Ca5PdCd4 (P4/mmm)

This crystal was derived from Ca5PdAg4 (P4/mmm) by replacing Ag by Cd.

The geometry is from r2SCAN (our DFT code, 500 eV cutoff) under symmetry constraints. Single-point runs followed with the hybrid HSE06 (our DFT code). Values from PBEsol (our DFT code) and the machine-learned potential PET-OMAD-S follow a separate relaxation.

Computing times, on virtual CPUs of a shared AMD EPYC server
Method | k-points | One run
r2SCAN (our DFT code) | 8×8×2 | 74 s on 1 CPU
r2SCAN (VASP) | 8×8×2 | not given
PBEsol (our DFT code) | 8×8×2 | 55 s on 1 CPU
OFR2 (VASP) | 8×8×2 | not given
HISS (our DFT code) | 8×8×2 | 2.1 min on 8 CPUs
HSE06 (our DFT code) | 8×8×2 | 1.7 min on 8 CPUs
PET-OMAD-S | n/a | under 1 s on 1 CPU
One run is the wall time to compute the 10-atom cell from scratch, at fixed geometry with those k-points, plus any analysis of its bands, orbitals and charges, which differs between methods.

HSE06 tends to make a metal's bands too wide and its moments too large, so a GGA is often nearer to measurement. The density of states is a broadened average over interpolated bands, and can be 20% or more from the value at the Fermi level itself. A review of the runs doubts the density of states, as the k-mesh, or the interpolation on it, may be too coarse.

The crystal is tetragonal (P4/mmm). Its primitive cell in extended XYZ format, in Å:
10
Lattice="3.7238 0 0 0 0 -3.7238 0 19.031 0" pbc="T T T"
Ca 0 0 0
Ca 0 3.936 0
Ca 0 15.095 0
Ca 0 7.86 0
Ca 0 11.171 0
Pd 1.862 9.515 -1.862
Cd 1.862 1.96 -1.862
Cd 1.862 17.071 -1.862
Cd 1.862 5.916 -1.862
Cd 1.862 13.115 -1.862

At 0 K, PBEsol finds no imaginary vibration at the zone centre.

Formation energy (eV/atom): r2SCAN gives −0.419, PBEsol gives −0.397, PET-OMAD-S gives −0.417
Volume per atom (Å³): r2SCAN gives 26.39, PBEsol gives 25.46, PET-OMAD-S gives 25.42
Bulk modulus (GPa): PBEsol gives 40, PET-OMAD-S gives 40
Density of states at E_F (states/eV per atom): r2SCAN gives 0.65, HSE06 gives 0.57, PBEsol gives 0.68
Shear modulus (GPa): PBEsol gives 15, PET-OMAD-S gives 20
Debye temperature from elasticity (K): PBEsol gives 201, PET-OMAD-S gives 225

It has no band gap in r2SCAN, and the states at the Fermi level are mainly Cd p and Ca d. It has none in HISS or HSE06 either. Local-orbital LDA in the program SIESTA disagrees on the volume per atom, giving 23.36 Å³.